Crystal record: Mg2Ge3 (C2/m)

Mg2Ge3 was derived from Mg2C3 (C2/m) by replacing C by Ge.

We optimised the atoms and lattice with plane-wave r2SCAN in our DFT code, keeping the symmetry. For comparison we relaxed it with PBEsol (our DFT code).

Computing times, on virtual CPUs of a shared Intel Xeon server
Method | k-points | One run
r2SCAN (our DFT code) | 10×10×7 | 3 min on 1 CPU
r2SCAN (VASP) | 10×10×7 | not given
PBEsol (our DFT code) | 10×10×7 | 1.8 min on 1 CPU
mTASK (VASP) | 10×10×7 | not given
rSCAN (VASP) | 10×10×7 | not given
HISS (our DFT code) | 10×10×7 | 3.7 min on 16 CPUs
HSE06 (our DFT code) | 10×10×7 | 3.1 min on 12 CPUs
One run is the wall time to compute the 5-atom cell from scratch, at fixed geometry with those k-points, plus any analysis of its bands, orbitals and charges, which differs between methods.

An atom moved by 1.5 Å as the cell relaxed, so its bonds may not be those that it was built with. The cell's proportions changed by 72% as it relaxed. The relaxed crystal lies within 0.1 Å of the higher symmetry I4/mmm. In a test of crystals so near a higher symmetry, about one in twenty had stopped over 1 meV per atom short of its minimum. The density of states is a broadened average over interpolated bands, and can be 20% or more from the value at the Fermi level itself.

Property | r2SCAN | PBEsol
Formation energy (eV/atom) | 0.096 | −0.027
Volume per atom (Å³) | 19.18 | 18.99
Density of states at E_F (states/eV per atom) | 0.31 | 0.36

It has no band gap in r2SCAN, and the states at the Fermi level are mainly Ge p. It has none in HISS or HSE06 either. With 13×13×9 k-points in place of 10×10×7, r2SCAN gives a density of states at E_F of 0.36 states/eV per atom. BLYP in the program VASP has no result, as its relaxation didn't settle in 14 steps. The machine-learned potential PET-OMat-S has no result, as it relaxes the parent to another structure.

At 0 K, PBEsol finds almost no stiffness against one strain. In r2SCAN it is unstable against its elements.

data_Mg2Ge3
_symmetry_space_group_name_H-M 'C2/m'
_symmetry_Int_Tables_number 12
_cell_length_a 4.848
_cell_length_b 4.845
_cell_length_c 8.504
_cell_angle_alpha 90
_cell_angle_beta 106.26
_cell_angle_gamma 90
loop_
_atom_site_label
_atom_site_fract_x
_atom_site_fract_y
_atom_site_fract_z
Ge1 0 0 0
Ge2 0.2122 0 0.4238
Mg1 0.6047 0 0.2092